Relaxed structures: YPt2Cu2

One point defect at a time was put into YPt2Cu2: Pt-on-Cu antisite; Pt vacancy; Cu interstitial. The perfect cell has 25 atoms. Its lattice was held, and the atoms relaxed.

YPt2Cu2 (I4/mmm), relaxed in PBEsol:
{"group": "I4/mmm", "cell": {"a": 3.737, "c": 12.068}, "sites": [["Cu", "4d", 0, 0.5, 0.25], ["Pt", "4e", 0, 0, 0.3913], ["Y", "2a", 0, 0, 0]]}

A neutral Pt-on-Cu antisite in YPt2Cu2 (I4/mmm), 25-atom cell, relaxed in r2SCAN:
{"group": "I-4", "cell": {"a": 8.429, "c": 12.111}, "sites": [["Cu", "2c", 0, 0.5, 0.25], ["Cu", "8g", 0.0968, 0.7985, 0.2526], ["Cu", "8g", 0.0978, 0.8005, 0.751], ["Pt", "2d", 0, 0.5, 0.75], ["Pt", "4e", 0, 0, 0.3917], ["Pt", "8g", 0.0977, 0.3006, 0.11], ["Pt", "8g", 0.1086, 0.2907, 0.8942], ["Y", "2a", 0, 0, 0], ["Y", "8g", 0.0982, 0.3022, 0.5059]]}

A neutral Pt-on-Cu antisite in YPt2Cu2 (I4/mmm), 25-atom cell, relaxed in PBEsol:
{"group": "I-4", "cell": {"a": 8.356, "c": 12.068}, "sites": [["Cu", "2c", 0, 0.5, 0.25], ["Cu", "8g", 0.0968, 0.7955, 0.2555], ["Cu", "8g", 0.0981, 0.8031, 0.7532], ["Pt", "2d", 0, 0.5, 0.75], ["Pt", "4e", 0, 0, 0.3922], ["Pt", "8g", 0.0924, 0.3019, 0.1076], ["Pt", "8g", 0.1132, 0.2881, 0.8927], ["Y", "2a", 0, 0, 0], ["Y", "8g", 0.0979, 0.3026, 0.5116]]}

A neutral Pt vacancy in YPt2Cu2 (I4/mmm), 25-atom cell, relaxed in r2SCAN:
{"group": "I4", "cell": {"a": 8.429, "c": 12.111}, "sites": [["Cu", "4b", 0, 0.5, 0.1484], ["Cu", "8c", 0.0978, 0.809, 0.1462], ["Cu", "8c", 0.098, 0.8004, 0.6524], ["Pt", "2a", 0, 0, 0.7996], ["Pt", "8c", 0.0956, 0.2976, 0.2901], ["Pt", "8c", 0.1054, 0.2991, 0.5098], ["Y", "2a", 0, 0, 0.3986], ["Y", "8c", 0.0992, 0.2993, 0.9006]]}

A neutral Pt vacancy in YPt2Cu2 (I4/mmm), 25-atom cell, relaxed in PBEsol:
{"group": "I4", "cell": {"a": 8.356, "c": 12.068}, "sites": [["Cu", "4b", 0, 0.5, 0.1483], ["Cu", "8c", 0.098, 0.8089, 0.1449], ["Cu", "8c", 0.0985, 0.8012, 0.6533], ["Pt", "2a", 0, 0, 0.8014], ["Pt", "8c", 0.0954, 0.2971, 0.2903], ["Pt", "8c", 0.1036, 0.2979, 0.5091], ["Y", "2a", 0, 0, 0.3977], ["Y", "8c", 0.0989, 0.2994, 0.9013]]}

A neutral Cu interstitial in YPt2Cu2 (I4/mmm), 25-atom cell, relaxed in r2SCAN:
{"group": "I4", "cell": {"a": 8.429, "c": 12.111}, "sites": [["Cu", "2a", 0, 0, 0.9637], ["Cu", "4b", 0, 0.5, 0.0374], ["Cu", "8c", 0.1038, 0.7855, 0.0615], ["Cu", "8c", 0.1089, 0.7949, 0.5489], ["Pt", "2a", 0, 0, 0.194], ["Pt", "2a", 0, 0, 0.4147], ["Pt", "8c", 0.0862, 0.3143, 0.6927], ["Pt", "8c", 0.0956, 0.2803, 0.9086], ["Y", "2a", 0, 0, 0.7422], ["Y", "8c", 0.1003, 0.2973, 0.309]]}

A neutral Cu interstitial in YPt2Cu2 (I4/mmm), 25-atom cell, relaxed in PBEsol:
{"group": "I4", "cell": {"a": 8.356, "c": 12.068}, "sites": [["Cu", "2a", 0, 0, 0.9614], ["Cu", "4b", 0, 0.5, 0.0354], ["Cu", "8c", 0.1023, 0.7861, 0.0622], ["Cu", "8c", 0.1104, 0.7953, 0.5495], ["Pt", "2a", 0, 0, 0.1954], ["Pt", "2a", 0, 0, 0.4152], ["Pt", "8c", 0.0847, 0.3167, 0.6929], ["Pt", "8c", 0.096, 0.2791, 0.9078], ["Y", "2a", 0, 0, 0.7408], ["Y", "8c", 0.1004, 0.2969, 0.3097]]}
